Computed properties of Sn2AsTe (R3m)

The starting structure is a calculated one from the Alexandria database (agm005110043).

How was it computed?
The geometry is from r2SCAN (our DFT code, 500 eV cutoff) under symmetry constraints. Values from PBEsol (our DFT code) and the machine-learned potential PET-MAD-S 1.6 follow a separate relaxation.

Computing times, on virtual CPUs of a shared AMD EPYC server
Method | k-points | One run
r2SCAN (our DFT code) | 11×11×11 | 1.9 min on 1 CPU
r2SCAN (VASP) | 11×11×11 | not given
PBEsol (our DFT code) | 11×11×11 | 65 s on 1 CPU
SCAN+rVV10 (VASP) | 11×11×11 | not given
r2SCAN+rVV10 (VASP) | 11×11×11 | not given
HSE06 (our DFT code) | 10×10×10 | 70 s on 12 CPUs
PET-MAD-S 1.6 | n/a | under 1 s on 1 CPU
One run is the wall time to compute the 4-atom cell from scratch, at fixed geometry with those k-points, plus any analysis of its bands, orbitals and charges, which differs between methods.

The Fermi velocity is from interpolated bands, which at times puts it 10 to 20% too low. The density of states is a broadened average over interpolated bands, and can be 20% or more from the value at the Fermi level itself.

Where are the atoms?
The crystal is trigonal (R3m). Its primitive cell in POSCAR format:
Sn2AsTe
1.0
2.0663 3.5789 0
-2.0663 3.5789 0
0 -2.3859 7.8067
As Sn Te
1 2 1
Direct
0.4138 0.4138 0.2413
0.9988 0.9988 0.9963
0.8082 0.8082 0.4247
0.5895 0.5895 0.7686

What is known of its stability?
At 0 K, PBEsol finds no imaginary vibration at the zone centre, though PET-MAD-S 1.6 finds almost no stiffness against one strain.

What does the calculation predict?
Property | r2SCAN | PBEsol | PET-MAD-S 1.6
Formation energy (eV/atom) | −0.088 | −0.130 | −0.077
Volume per atom (Å³) | 28.87 | 27.04 | 29.32
Bulk modulus (GPa) | n/a | 46 | n/a
Density of states at E_F (states/eV per atom) | 0.50 | 0.47 | n/a
Shear modulus (GPa) | n/a | 19 | n/a
Debye temperature from elasticity (K) | n/a | 186 | n/a
Highest phonon at Γ (cm⁻¹) | n/a | 151 | 163
Mean Fermi velocity (10⁵ m/s) | 5.9 | 6.7 | n/a

It has no band gap in r2SCAN, and the states at the Fermi level are mainly Sn p, Te p, As p and Sn s. It has none in HSE06 either.